Relaxed structures: MgCdTe2

In MgCdTe2, every Te atom was replaced by S or Se. Each began in the structure of MgCdTe2, and the atoms and the lattice relaxed within its symmetry.

MgCdTe2 (P-4m2), relaxed in PBEsol (GPAW):
{"group": "P-4m2", "cell": {"a": 4.57, "c": 6.429}, "sites": [["Cd", "1c", 0.5, 0.5, 0.5], ["Mg", "1a", 0, 0, 0], ["Te", "2g", 0, 0.5, 0.7528]]}

MgCdTe2 (P-4m2), relaxed in LDA (VASP):
{"group": "P-4m2", "cell": {"a": 4.537, "c": 6.373}, "sites": [["Cd", "1c", 0.5, 0.5, 0.5], ["Mg", "1a", 0, 0, 0], ["Te", "2g", 0, 0.5, 0.7534]]}

MgCdTe2 (P-4m2), relaxed in LAK (VASP):
{"group": "P-4m2", "cell": {"a": 4.668, "c": 6.605}, "sites": [["Cd", "1c", 0.5, 0.5, 0.5], ["Mg", "1a", 0, 0, 0], ["Te", "2g", 0, 0.5, 0.7592]]}

MgCdS2 (P-4m2), relaxed in PBEsol (GPAW):
{"group": "P-4m2", "cell": {"a": 4.068, "c": 5.688}, "sites": [["Cd", "1c", 0.5, 0.5, 0.5], ["Mg", "1a", 0, 0, 0], ["S", "2g", 0, 0.5, 0.7607]]}

MgCdS2 (P-4m2), relaxed in LDA (VASP):
{"group": "P-4m2", "cell": {"a": 4.036, "c": 5.634}, "sites": [["Cd", "1c", 0.5, 0.5, 0.5], ["Mg", "1a", 0, 0, 0], ["S", "2g", 0, 0.5, 0.7616]]}

MgCdS2 (P-4m2), relaxed in LAK (VASP):
{"group": "P-4m2", "cell": {"a": 4.119, "c": 5.784}, "sites": [["Cd", "1c", 0.5, 0.5, 0.5], ["Mg", "1a", 0, 0, 0], ["S", "2g", 0, 0.5, 0.7681]]}

MgCdSe2 (P-4m2), relaxed in LDA (VASP):
{"group": "P-4m2", "cell": {"a": 4.224, "c": 5.905}, "sites": [["Cd", "1c", 0.5, 0.5, 0.5], ["Mg", "1a", 0, 0, 0], ["Se", "2g", 0, 0.5, 0.7594]]}

MgCdSe2 (P-4m2), relaxed in LAK (VASP):
{"group": "P-4m2", "cell": {"a": 4.317, "c": 6.093}, "sites": [["Cd", "1c", 0.5, 0.5, 0.5], ["Mg", "1a", 0, 0, 0], ["Se", "2g", 0, 0.5, 0.7654]]}
